Crystal record: Na2Mn2Nb4O13 (C2/m)

The starting structure is that of K2Fe2Nb4O13 (C2/m), with Fe replaced by Mn, and K replaced by Na.

VASP relaxed the atoms and the lattice in PBE+U, with PBE PAW potentials (O, Na_pv, Mn_pv, Nb_pv), a 520 eV cutoff, Gaussian smearing of 0.05 eV, U = 3.9 eV on Mn d and 6×6×3 k-points along the computed cell's own vectors. r2SCAN was run once at that geometry, with no U, from the same starting spins. The spins are collinear and spin–orbit coupling is left out, so no moment has an orbital part. An atom's moment is the part within a sphere round it, so the atoms' moments needn't add up to the cell's. In a test, such moments on V to Ni lay typically 0.2 to 0.4 μB from measured ordered moments. In a test, a search of spin orders like the one below ended with antiparallel spins for three in four known antiferromagnets, and with parallel ones for seven in eight ferromagnets.

Computing times, on virtual CPUs of a shared Intel Xeon server
Method | k-points | Work | Runs | Total CPU time
PBE+U (VASP) | 6×6×3 | 1 cell of 21 atoms, relaxed | 6 | 4.8 h
r2SCAN (VASP) | 6×6×3 | 1 cell of 21 atoms, fixed geometry | 1 | 74 min
A total includes any relaxation, mostly from another method's geometry, and further runs for band edges, spin states, other properties or references, whose cells and meshes can differ.

The PBE+U formation energy is against the pure elements, each relaxed by the same method but with no U on Mn. It includes the fitted corrections of Wang et al. (2021) that the Materials Project uses: −0.687 eV for each O and −1.668 eV for each Mn. In a test on known compounds, such values lay typically 0.05 eV per atom from measured enthalpies, and over 0.18 in one case of ten. It doesn't show whether the crystal is stable against other compounds.

Property | Method and value
Net spin moment of the 21-atom cell | PBE+U gives 0.00 μB, r2SCAN gives 0.00 μB
Formation energy | PBE+U gives −2.742 eV/atom
Volume | PBE+U gives 14.53 Å³ per atom

In PBE+U the state given has antiparallel spins that cancel, and a gap at the computed k-points. Its spins started with sizes of 5 μB on Mn. The crystal was first relaxed from a start with parallel spins, and one other pattern of signs was then tried at that geometry. That lay 2 meV per atom of Mn below the first state, so it was relaxed in its turn and is the one given. The first had parallel spins, with a net moment of 10.00 μB for this cell. So small a difference leaves the true order open. The relaxation kept the symmetry of the atoms and their starting spins. Any distortions of under 0.02 Å were then averaged out.

The crystal is monoclinic (C2/m). Its 21-atom cell in fractional coordinates:
a, b, c = 3.858, 8.397, 9.769 Å; α, β, γ = 97.77°, 90°, 103.28°
O 0.6148 0.2296 0.6262
O 0.3852 0.7704 0.3738
O 0 0 0.5
O 0.6981 0.3963 0.942
O 0.3019 0.6037 0.058
O 0.1647 0.3295 0.4286
O 0.8353 0.6705 0.5714
O 0.059 0.118 0.8207
O 0.7826 0.5653 0.2568
O 0.2174 0.4347 0.7432
O 0.941 0.882 0.1793
O 0.1257 0.2514 0.1126
O 0.8743 0.7486 0.8874
Na 0.5376 0.0753 0.2134
Na 0.4624 0.9247 0.7866
Mn 0.7683 0.5367 0.7335
Mn 0.2317 0.4633 0.2665
Nb 0.8421 0.6842 0.0643
Nb 0.8847 0.7693 0.4159
Nb 0.1579 0.3158 0.9357
Nb 0.1153 0.2307 0.5841

Spin moments in μB, in the same order of atoms:
PBE+U: 0.01 −0.01 0.00 0.02 −0.02 0.00 0.00 0.00 −0.02 0.02 0.00 −0.01 0.01 0.00 0.00 4.59 −4.59 0.02 0.02 −0.02 −0.02
r2SCAN: 0.02 −0.02 0.00 0.02 −0.02 −0.01 0.01 0.00 −0.05 0.05 0.00 −0.02 0.02 0.00 0.00 4.49 −4.49 0.02 0.03 −0.02 −0.03